Relaxed structures: RbPbTlBr6

In RbPbTlBr6, every Rb atom was replaced by Na or K. Each began in the structure of RbPbTlBr6, and the atoms and the lattice relaxed within its symmetry.

RbPbTlBr6 (P312), relaxed in LDA (CP2K):
{"group": "P312", "cell": {"a": 7.459, "c": 6.756}, "sites": [["Br", "6l", 0.0216, 0.3919, 0.254], ["Pb", "1f", "2/3", "1/3", 0.5], ["Rb", "1a", 0, 0, 0], ["Tl", "1d", "1/3", "2/3", 0.5]]}

NaPbTlBr6 (P312), relaxed in PBEsol (our DFT code):
{"group": "P312", "cell": {"a": 7.311, "c": 6.518}, "sites": [["Br", "6l", 0.0249, 0.3616, 0.2515], ["Na", "1a", 0, 0, 0], ["Pb", "1f", "2/3", "1/3", 0.5], ["Tl", "1d", "1/3", "2/3", 0.5]]}

NaPbTlBr6 (P312), relaxed in HSE06 (our DFT code):
{"group": "P312", "cell": {"a": 7.403, "c": 6.66}, "sites": [["Br", "6l", 0.0277, 0.3634, 0.2586], ["Na", "1a", 0, 0, 0], ["Pb", "1f", "2/3", "1/3", 0.5], ["Tl", "1d", "1/3", "2/3", 0.5]]}

KPbTlBr6 (P312), relaxed in PBEsol (our DFT code):
{"group": "P312", "cell": {"a": 7.478, "c": 6.947}, "sites": [["Br", "6l", 0.0251, 0.3793, 0.2654], ["K", "1a", 0, 0, 0], ["Pb", "1f", "2/3", "1/3", 0.5], ["Tl", "1d", "1/3", "2/3", 0.5]]}

KPbTlBr6 (P312), relaxed in r2SCAN+rVV10 (our DFT code):
{"group": "P312", "cell": {"a": 7.479, "c": 6.786}, "sites": [["Br", "6l", 0.0258, 0.3771, 0.2593], ["K", "1a", 0, 0, 0], ["Pb", "1f", "2/3", "1/3", 0.5], ["Tl", "1d", "1/3", "2/3", 0.5]]}

KPbTlBr6 (P312), relaxed in HSE06 (our DFT code):
{"group": "P312", "cell": {"a": 7.558, "c": 7.154}, "sites": [["Br", "6l", 0.0277, 0.379, 0.2741], ["K", "1a", 0, 0, 0], ["Pb", "1f", "2/3", "1/3", 0.5], ["Tl", "1d", "1/3", "2/3", 0.5]]}

KPbTlBr6 (P312), relaxed in LDA (CP2K):
{"group": "P312", "cell": {"a": 7.38, "c": 6.56}, "sites": [["Br", "6l", 0.0218, 0.3799, 0.2497], ["K", "1a", 0, 0, 0], ["Pb", "1f", "2/3", "1/3", 0.5], ["Tl", "1d", "1/3", "2/3", 0.5]]}
